Relaxed structures: Pd3In

In Pd3In, every In atom was replaced by Al, Zn or Ga. Each began in the structure of Pd3In, and the atoms and the lattice relaxed within its symmetry.

Pd3In (Pm-3m), relaxed in SCAN (VASP):
{"group": "Pm-3m", "cell": {"a": 3.986}, "sites": [["In", "1a", 0, 0, 0], ["Pd", "3c", 0, 0.5, 0.5]]}

Pd3In (Pm-3m), relaxed in AM05 (SIESTA):
{"group": "Pm-3m", "cell": {"a": 3.975}, "sites": [["In", "1a", 0, 0, 0], ["Pd", "3c", 0, 0.5, 0.5]]}

Pd3Al (Pm-3m), unstable to distortion according to a learned potential, relaxed in SCAN (VASP):
{"group": "Pm-3m", "cell": {"a": 3.854}, "sites": [["Al", "1a", 0, 0, 0], ["Pd", "3c", 0, 0.5, 0.5]]}

Pd3Zn (Pm-3m), relaxed in r2SCAN (our DFT code):
{"group": "Pm-3m", "cell": {"a": 3.872}, "sites": [["Pd", "3c", 0, 0.5, 0.5], ["Zn", "1a", 0, 0, 0]]}

Pd3Zn (Pm-3m), relaxed in PBEsol (our DFT code):
{"group": "Pm-3m", "cell": {"a": 3.845}, "sites": [["Pd", "3c", 0, 0.5, 0.5], ["Zn", "1a", 0, 0, 0]]}

Pd3Zn (Pm-3m), relaxed in LDA (VASP):
{"group": "Pm-3m", "cell": {"a": 3.812}, "sites": [["Pd", "3c", 0, 0.5, 0.5], ["Zn", "1a", 0, 0, 0]]}

Pd3Zn (Pm-3m), relaxed in mBEEF (VASP):
{"group": "Pm-3m", "cell": {"a": 3.861}, "sites": [["Pd", "3c", 0, 0.5, 0.5], ["Zn", "1a", 0, 0, 0]]}

Pd3Zn (Pm-3m), relaxed in SCAN (VASP):
{"group": "Pm-3m", "cell": {"a": 3.86}, "sites": [["Pd", "3c", 0, 0.5, 0.5], ["Zn", "1a", 0, 0, 0]]}

Pd3Zn (Pm-3m), relaxed in HSE06 (our DFT code):
{"group": "Pm-3m", "cell": {"a": 3.885}, "sites": [["Pd", "3c", 0, 0.5, 0.5], ["Zn", "1a", 0, 0, 0]]}

Pd3Ga (Pm-3m), unstable to distortion according to a learned potential, relaxed in LDA (VASP):
{"group": "Pm-3m", "cell": {"a": 3.828}, "sites": [["Ga", "1a", 0, 0, 0], ["Pd", "3c", 0, 0.5, 0.5]]}

Pd3Ga (Pm-3m), unstable to distortion according to a learned potential, relaxed in mBEEF (VASP):
{"group": "Pm-3m", "cell": {"a": 3.859}, "sites": [["Ga", "1a", 0, 0, 0], ["Pd", "3c", 0, 0.5, 0.5]]}

Pd3Ga (Pm-3m), unstable to distortion according to a learned potential, relaxed in SCAN (VASP):
{"group": "Pm-3m", "cell": {"a": 3.872}, "sites": [["Ga", "1a", 0, 0, 0], ["Pd", "3c", 0, 0.5, 0.5]]}

Pd3Ga (Pm-3m), unstable to distortion according to a learned potential, relaxed in AM05 (SIESTA):
{"group": "Pm-3m", "cell": {"a": 3.861}, "sites": [["Ga", "1a", 0, 0, 0], ["Pd", "3c", 0, 0.5, 0.5]]}

Pd3Al (Pm-3m), held on the lattice of Pd3In, relaxed in r2SCAN (our DFT code):
{"group": "Pm-3m", "cell": {"a": 3.999}, "sites": [["Al", "1a", 0, 0, 0], ["Pd", "3c", 0, 0.5, 0.5]]}

Pd3Al (Pm-3m), held on the lattice of Pd3In, relaxed in PBEsol (our DFT code):
{"group": "Pm-3m", "cell": {"a": 3.97}, "sites": [["Al", "1a", 0, 0, 0], ["Pd", "3c", 0, 0.5, 0.5]]}

Pd3Al (Pm-3m), held on the lattice of Pd3In, relaxed in LDA (VASP):
{"group": "Pm-3m", "cell": {"a": 3.937}, "sites": [["Al", "1a", 0, 0, 0], ["Pd", "3c", 0, 0.5, 0.5]]}

Pd3Al (Pm-3m), held on the lattice of Pd3In, relaxed in mBEEF (VASP):
{"group": "Pm-3m", "cell": {"a": 3.985}, "sites": [["Al", "1a", 0, 0, 0], ["Pd", "3c", 0, 0.5, 0.5]]}

Pd3Al (Pm-3m), held on the lattice of Pd3In, relaxed in SCAN (VASP):
{"group": "Pm-3m", "cell": {"a": 3.986}, "sites": [["Al", "1a", 0, 0, 0], ["Pd", "3c", 0, 0.5, 0.5]]}

Pd3Al (Pm-3m), held on the lattice of Pd3In, relaxed in HSE06 (our DFT code):
{"group": "Pm-3m", "cell": {"a": 4.004}, "sites": [["Al", "1a", 0, 0, 0], ["Pd", "3c", 0, 0.5, 0.5]]}
